Monoclinic Sc3Ta2NbC6 from first principles

The starting structure is a calculated one from the Alexandria database (agm004647356).

How was it computed?
The geometry is from r2SCAN (our DFT code, 500 eV cutoff) under symmetry constraints. Values from PBEsol (our DFT code) and the machine-learned potential SevenNet-l3i5 follow a separate relaxation.

Computing times, on virtual CPUs of a shared Intel Xeon server
Method | k-points | One run
r2SCAN (our DFT code) | 7×7×6 | 2 min on 2 CPUs
r2SCAN (GPAW) | 7×7×6 | not given
PBEsol (our DFT code) | 7×7×6 | 2.3 min on 1 CPU
MS-PBEl (VASP) | 7×7×6 | not given
r2SCAN+SOC (our DFT code) | 7×7×6 | 6.7 min on 2 CPUs
HSE06 (our DFT code) | 7×7×6 | 6.4 min on 6 CPUs
HSEsol+SOC (our DFT code) | 7×7×6 | 9.8 min on 16 CPUs
SevenNet-l3i5 | n/a | under 1 s on 1 CPU
PBEsol+DMFT (w2dynamics) | 8×8×6 | not given
One run is the wall time to compute the 12-atom cell from scratch, at fixed geometry with those k-points, plus any analysis of its bands, orbitals and charges, which differs between methods. DMFT's k-points and times are for primitive cells, which can have fewer atoms, and one run covers its bands and all the iterations of its loop.

The formation energy's elemental references include diamond-cubic C. The density of states is a broadened average over interpolated bands, and can be 20% or more from the value at the Fermi level itself.

Where are the atoms?
Monoclinic, C2/m (No. 12), with a = 5.536 Å, b = 9.588 Å, c = 5.612 Å, β = 109.2°
C 4i (0.243, 0, 0.735), 8j (0.255, 0.167, 0.266)
Sc 2a (0, 0, 0), 4g (0, 0.334, 0)
Nb 2d (0, 1/2, 1/2)
Ta 4h (0, 0.167, 1/2)

What is known of its stability?
At 0 K, PBEsol finds no imaginary vibration at the zone centre.

What does the calculation predict?
Property | Method and value
Formation energy (eV/atom) | r2SCAN gives −0.867, PBEsol gives −0.742, SevenNet-l3i5 gives −0.705
Volume per atom (Å³) | r2SCAN gives 11.72, PBEsol gives 11.45, SevenNet-l3i5 gives 11.88
Bulk modulus (GPa) | PBEsol gives 245, SevenNet-l3i5 gives 214
Density of states within 0.4 eV of E_F (states/eV per atom) | r2SCAN gives 0.14, PBEsol gives 0.16
Shear modulus (GPa) | PBEsol gives 180, SevenNet-l3i5 gives 155
Debye temperature from elasticity (K) | PBEsol gives 692, SevenNet-l3i5 gives 646
Highest phonon at Γ (cm⁻¹) | PBEsol gives 709, SevenNet-l3i5 gives 679

It has no band gap in r2SCAN. It has none in HSE06 or HSEsol+SOC either. Dynamical mean-field theory (PBEsol+DMFT in w2dynamics; U = 3 eV and J = 0.48 eV on Nb d) describes the paramagnet at 600 K. Such results depend on U and J. The paramagnet is a Fermi liquid. It has a mass enhancement of 1.0 and no large unscreened d moment.